Relaxed structures: Cu2ZnSiTe4

The Cu and Zn atoms of Cu2ZnSiTe4 were arranged in different patterns on the sites that they share. All patterns used one cell of 16 atoms with 6 of these sites, and the atoms and the lattice relaxed.

Cu2ZnSiTe4 (Fmm2), relaxed in r2SCAN (VASP):
{"group": "Fmm2", "cell": {"a": 8.456, "b": 8.459, "c": 11.896}, "sites": [["Cu", "8b", 0.25, 0.25, 0.2499], ["Si", "4a", 0, 0, 0.4998], ["Te", "8c", 0, 0.2415, 0.6296], ["Te", "8d", 0.2418, 0, 0.3705], ["Zn", "4a", 0, 0, 0.0004]]}

Cu2ZnSiTe4 (Aem2), relaxed in r2SCAN (VASP):
{"group": "Aem2", "cell": {"a": 8.47, "b": 8.472, "c": 11.862}, "sites": [["Cu", "4a", 0, 0, 0.4955], ["Cu", "4c", 0.244, 0.25, 0.7496], ["Si", "4c", 0.2449, 0.25, 0.2502], ["Te", "4c", 0.0039, 0.25, 0.3765], ["Te", "4c", 0.4999, 0.25, 0.3705], ["Te", "8d", 0.2414, 0.0021, 0.1263], ["Zn", "4b", 0.5, 0, 0.0052]]}

Cu2ZnSiTe4 (Aem2), relaxed in PBEsol (GPAW):
{"group": "Aem2", "cell": {"a": 8.4, "b": 8.4, "c": 11.769}, "sites": [["Cu", "4a", 0, 0, 0.4951], ["Cu", "4c", 0.2446, 0.25, 0.7498], ["Si", "4c", 0.245, 0.25, 0.25], ["Te", "4c", 0.0018, 0.25, 0.3772], ["Te", "4c", 0.4983, 0.25, 0.871], ["Te", "8d", 0.2405, 0, 0.6256], ["Zn", "4b", 0.5, 0, 0.0057]]}

Cu2ZnSiTe4 (Ama2), relaxed in r2SCAN (VASP):
{"group": "Ama2", "cell": {"a": 8.475, "b": 8.469, "c": 11.856}, "sites": [["Cu", "4a", 0, 0, 0.0039], ["Cu", "4b", 0.25, 0.2561, 0.7506], ["Si", "4b", 0.25, 0.239, 0.2497], ["Te", "4b", 0.25, 0.0003, 0.1219], ["Te", "4b", 0.25, 0.4964, 0.131], ["Te", "8c", 0.0024, 0.258, 0.3737], ["Zn", "4a", 0, 0, 0.4954]]}

Cu2ZnSiTe4 (Ama2), relaxed in PBEsol (GPAW):
{"group": "Ama2", "cell": {"a": 8.403, "b": 8.396, "c": 11.765}, "sites": [["Cu", "4a", 0, 0, 0.0034], ["Cu", "4b", 0.25, 0.2561, 0.7505], ["Si", "4b", 0.25, 0.2385, 0.2498], ["Te", "4b", 0.25, 0.4981, 0.6207], ["Te", "4b", 0.25, 0.4983, 0.1311], ["Te", "8c", 0.0003, 0.2584, 0.3743], ["Zn", "4a", 0, 0, 0.4958]]}

Cu2ZnSiTe4 (P1), relaxed in r2SCAN (VASP):
16
Lattice="-2.9928 -2.9938 -5.9378 -2.9932 -2.9924 5.9373 -5.9859 5.986 0.0009" pbc="T T T"
Cu -5.983 -3.016 -2.928
Te -4.414 -1.554 -1.533
Te -7.491 1.584 -1.495
Cu -5.985 -5.94 -0.011
Zn -5.981 -0.061 0.011
Si -3.037 -3.012 0.066
Te -4.498 -4.482 1.511
Te -1.543 -1.457 1.453
Te -4.388 1.522 1.495
Te -7.531 -1.561 1.551
Cu -8.974 0.03 2.924
Cu -5.957 -2.989 2.973
Zn -6.035 2.992 2.97
Te -4.506 -1.487 4.424
Te -7.528 1.457 4.469
Si -5.938 0.018 5.871

Cu2ZnSiTe4 (P1), relaxed in PBEsol (GPAW):
16
Lattice="-2.9693 -2.9701 -5.884 -2.9709 -2.9691 5.8843 -5.9427 5.9417 0.0013" pbc="T T T"
Cu -5.939 -2.986 -2.9
Te -4.385 -1.532 -1.532
Te -7.427 1.565 -1.492
Cu -5.937 -5.897 -0.003
Zn -5.94 -0.059 0.008
Si -3.015 -2.991 0.066
Te -1.526 -1.429 1.446
Te -4.478 -4.459 1.513
Te -4.361 1.5 1.487
Te -7.466 -1.54 1.552
Cu -5.91 -2.96 2.95
Cu -8.909 0.027 2.899
Zn -5.991 2.969 2.935
Te -4.456 -1.487 4.379
Te -7.489 1.458 4.423
Si -5.894 0.021 5.818
